Relaxed structures: Sn4Ge3Si5

Biaxial strain was applied to Sn4Ge3Si5 in the (010) plane. Positive strain is tensile. Indices refer to the conventional cell of the ordered crystal (Cm). The atoms and the rest of the lattice relaxed, so that the only stress is the imposed one.

Sn4Ge3Si5 (Cm), relaxed in LDA (GPAW):
{"group": "Cm", "cell": {"a": 11.367, "b": 4.104, "c": 13.695, "beta": 90.51}, "sites": [["Ge", "2a", 0.0684, 0.5, 0.3217], ["Ge", "2a", 0.2602, 0.5, 0.0593], ["Ge", "2a", 0.4773, 0.5, 0.0925], ["Si", "2a", 0.0311, 0, 0.5838], ["Si", "2a", 0.0409, 0, 0.9244], ["Si", "2a", 0.0741, 0.5, 0.149], ["Si", "2a", 0.2304, 0, 0.5564], ["Si", "2a", 0.2428, 0, 0.961], ["Sn", "2a", 0.2422, 0.5, 0.4431], ["Sn", "2a", 0.4268, 0, 0.6536], ["Sn", "2a", 0.4337, 0, 0.8562], ["Sn", "2a", 0.4721, 0.5, 0.3991]]}

Sn4Ge3Si5 (Cm), relaxed in AM05 (VASP):
{"group": "Cm", "cell": {"a": 11.48, "b": 4.155, "c": 13.89, "beta": 90.5}, "sites": [["Ge", "2a", 0.0687, 0.5, 0.3211], ["Ge", "2a", 0.2594, 0.5, 0.0586], ["Ge", "2a", 0.4774, 0.5, 0.0922], ["Si", "2a", 0.0317, 0, 0.5835], ["Si", "2a", 0.0408, 0, 0.9254], ["Si", "2a", 0.0739, 0.5, 0.1488], ["Si", "2a", 0.2302, 0, 0.5559], ["Si", "2a", 0.2419, 0, 0.9614], ["Sn", "2a", 0.2423, 0.5, 0.4433], ["Sn", "2a", 0.427, 0, 0.6532], ["Sn", "2a", 0.4335, 0, 0.8568], ["Sn", "2a", 0.4731, 0.5, 0.3996]]}

Sn4Ge3Si5 (Cm), relaxed in revPBE (SIESTA):
{"group": "Cm", "cell": {"a": 11.71, "b": 4.239, "c": 14.186, "beta": 90.47}, "sites": [["Ge", "2a", 0.0691, 0.5, 0.3214], ["Ge", "2a", 0.2586, 0.5, 0.0582], ["Ge", "2a", 0.478, 0.5, 0.0919], ["Si", "2a", 0.0323, 0, 0.5836], ["Si", "2a", 0.0406, 0, 0.9252], ["Si", "2a", 0.0739, 0.5, 0.1497], ["Si", "2a", 0.2296, 0, 0.5557], ["Si", "2a", 0.2408, 0, 0.9606], ["Sn", "2a", 0.2426, 0.5, 0.4444], ["Sn", "2a", 0.4274, 0, 0.6523], ["Sn", "2a", 0.4336, 0, 0.8568], ["Sn", "2a", 0.4734, 0.5, 0.4002]]}

Sn4Ge3Si5 (Cm), -1% biaxial strain in the (010) plane, relaxed in LDA (GPAW):
{"group": "Cm", "cell": {"a": 11.252, "b": 4.129, "c": 13.558, "beta": 90.51}, "sites": [["Ge", "2a", 0.0655, 0.5, 0.3217], ["Ge", "2a", 0.2621, 0.5, 0.0594], ["Ge", "2a", 0.4793, 0.5, 0.0925], ["Si", "2a", 0.0285, 0, 0.5838], ["Si", "2a", 0.0435, 0, 0.9232], ["Si", "2a", 0.0749, 0.5, 0.1485], ["Si", "2a", 0.2288, 0, 0.557], ["Si", "2a", 0.2457, 0, 0.9616], ["Sn", "2a", 0.2393, 0.5, 0.4443], ["Sn", "2a", 0.4261, 0, 0.6538], ["Sn", "2a", 0.4368, 0, 0.8565], ["Sn", "2a", 0.4694, 0.5, 0.3977]]}

Sn4Ge3Si5 (Cm), -1% biaxial strain in the (010) plane, relaxed in revPBE (SIESTA):
{"group": "Cm", "cell": {"a": 11.593, "b": 4.259, "c": 14.045, "beta": 90.46}, "sites": [["Ge", "2a", 0.0673, 0.5, 0.3214], ["Ge", "2a", 0.2594, 0.5, 0.0581], ["Ge", "2a", 0.4789, 0.5, 0.0919], ["Si", "2a", 0.031, 0, 0.584], ["Si", "2a", 0.042, 0, 0.9242], ["Si", "2a", 0.074, 0.5, 0.1492], ["Si", "2a", 0.2291, 0, 0.5563], ["Si", "2a", 0.2426, 0, 0.9608], ["Sn", "2a", 0.241, 0.5, 0.4454], ["Sn", "2a", 0.4273, 0, 0.6525], ["Sn", "2a", 0.4354, 0, 0.8569], ["Sn", "2a", 0.472, 0.5, 0.3993]]}

Sn4Ge3Si5 (Cm), +1% biaxial strain in the (010) plane, relaxed in LDA (GPAW):
{"group": "Cm", "cell": {"a": 11.48, "b": 4.083, "c": 13.832, "beta": 90.51}, "sites": [["Ge", "2a", 0.07, 0.5, 0.3218], ["Ge", "2a", 0.2598, 0.5, 0.0593], ["Ge", "2a", 0.4768, 0.5, 0.0922], ["Si", "2a", 0.0319, 0, 0.5833], ["Si", "2a", 0.04, 0, 0.9254], ["Si", "2a", 0.0744, 0.5, 0.1495], ["Si", "2a", 0.2305, 0, 0.5561], ["Si", "2a", 0.2416, 0, 0.9607], ["Sn", "2a", 0.2435, 0.5, 0.4424], ["Sn", "2a", 0.4264, 0, 0.6534], ["Sn", "2a", 0.4323, 0, 0.8561], ["Sn", "2a", 0.473, 0.5, 0.3999]]}

Sn4Ge3Si5 (Cm), +1% biaxial strain in the (010) plane, relaxed in revPBE (SIESTA):
{"group": "Cm", "cell": {"a": 11.827, "b": 4.22, "c": 14.329, "beta": 90.46}, "sites": [["Ge", "2a", 0.0704, 0.5, 0.3215], ["Ge", "2a", 0.2583, 0.5, 0.0583], ["Ge", "2a", 0.4778, 0.5, 0.0915], ["Si", "2a", 0.0329, 0, 0.5831], ["Si", "2a", 0.0399, 0, 0.926], ["Si", "2a", 0.0742, 0.5, 0.1501], ["Si", "2a", 0.2296, 0, 0.5554], ["Si", "2a", 0.2397, 0, 0.9605], ["Sn", "2a", 0.2438, 0.5, 0.4437], ["Sn", "2a", 0.4269, 0, 0.6521], ["Sn", "2a", 0.4324, 0, 0.8569], ["Sn", "2a", 0.4742, 0.5, 0.4009]]}

Sn4Ge3Si5 (Cm), +2% biaxial strain in the (010) plane, relaxed in LDA (GPAW):
{"group": "Cm", "cell": {"a": 11.593, "b": 4.061, "c": 13.969, "beta": 90.51}, "sites": [["Ge", "2a", 0.0714, 0.5, 0.3219], ["Ge", "2a", 0.2593, 0.5, 0.0594], ["Ge", "2a", 0.4763, 0.5, 0.092], ["Si", "2a", 0.0328, 0, 0.5827], ["Si", "2a", 0.039, 0, 0.9263], ["Si", "2a", 0.0746, 0.5, 0.15], ["Si", "2a", 0.2307, 0, 0.5557], ["Si", "2a", 0.2402, 0, 0.9604], ["Sn", "2a", 0.2448, 0.5, 0.4416], ["Sn", "2a", 0.4261, 0, 0.6532], ["Sn", "2a", 0.4308, 0, 0.856], ["Sn", "2a", 0.474, 0.5, 0.4008]]}

Sn4Ge3Si5 (Cm), +2% biaxial strain in the (010) plane, relaxed in AM05 (VASP):
{"group": "Cm", "cell": {"a": 11.708, "b": 4.113, "c": 14.169, "beta": 90.5}, "sites": [["Ge", "2a", 0.0717, 0.5, 0.3213], ["Ge", "2a", 0.2585, 0.5, 0.0588], ["Ge", "2a", 0.4765, 0.5, 0.0918], ["Si", "2a", 0.0335, 0, 0.5824], ["Si", "2a", 0.039, 0, 0.9273], ["Si", "2a", 0.0743, 0.5, 0.1498], ["Si", "2a", 0.2304, 0, 0.5552], ["Si", "2a", 0.2393, 0, 0.961], ["Sn", "2a", 0.2448, 0.5, 0.4419], ["Sn", "2a", 0.4264, 0, 0.6526], ["Sn", "2a", 0.4307, 0, 0.8568], ["Sn", "2a", 0.475, 0.5, 0.4012]]}

Sn4Ge3Si5 (Cm), +2% biaxial strain in the (010) plane, relaxed in revPBE (SIESTA):
{"group": "Cm", "cell": {"a": 11.944, "b": 4.204, "c": 14.471, "beta": 90.46}, "sites": [["Ge", "2a", 0.0716, 0.5, 0.3214], ["Ge", "2a", 0.2579, 0.5, 0.0584], ["Ge", "2a", 0.4777, 0.5, 0.0915], ["Si", "2a", 0.0335, 0, 0.5822], ["Si", "2a", 0.0393, 0, 0.927], ["Si", "2a", 0.0745, 0.5, 0.1504], ["Si", "2a", 0.2295, 0, 0.5552], ["Si", "2a", 0.2386, 0, 0.9605], ["Sn", "2a", 0.2446, 0.5, 0.4432], ["Sn", "2a", 0.4268, 0, 0.6518], ["Sn", "2a", 0.4314, 0, 0.8571], ["Sn", "2a", 0.4747, 0.5, 0.4014]]}

Sn4Ge3Si5 (Cm), +2% biaxial strain in the (010) plane, other dimensions held, relaxed in LDA (GPAW):
{"group": "Cm", "cell": {"a": 11.593, "b": 4.104, "c": 13.969, "beta": 90.51}, "sites": [["Ge", "2a", 0.0706, 0.5, 0.3222], ["Ge", "2a", 0.259, 0.5, 0.0591], ["Ge", "2a", 0.4764, 0.5, 0.092], ["Si", "2a", 0.0327, 0, 0.5829], ["Si", "2a", 0.039, 0, 0.9262], ["Si", "2a", 0.074, 0.5, 0.1499], ["Si", "2a", 0.2309, 0, 0.5551], ["Si", "2a", 0.2405, 0, 0.9608], ["Sn", "2a", 0.2445, 0.5, 0.442], ["Sn", "2a", 0.4268, 0, 0.6528], ["Sn", "2a", 0.4316, 0, 0.8564], ["Sn", "2a", 0.474, 0.5, 0.4005]]}

Sn4Ge3Si5 (Cm), +2% biaxial strain in the (010) plane, other dimensions held, relaxed in revPBE (SIESTA):
{"group": "Cm", "cell": {"a": 11.944, "b": 4.238, "c": 14.471, "beta": 90.46}, "sites": [["Ge", "2a", 0.071, 0.5, 0.3218], ["Ge", "2a", 0.2576, 0.5, 0.0582], ["Ge", "2a", 0.4776, 0.5, 0.0915], ["Si", "2a", 0.0336, 0, 0.5823], ["Si", "2a", 0.0392, 0, 0.9269], ["Si", "2a", 0.074, 0.5, 0.1504], ["Si", "2a", 0.2297, 0, 0.5548], ["Si", "2a", 0.2386, 0, 0.9607], ["Sn", "2a", 0.2445, 0.5, 0.4435], ["Sn", "2a", 0.4274, 0, 0.6515], ["Sn", "2a", 0.4319, 0, 0.8573], ["Sn", "2a", 0.4749, 0.5, 0.4013]]}
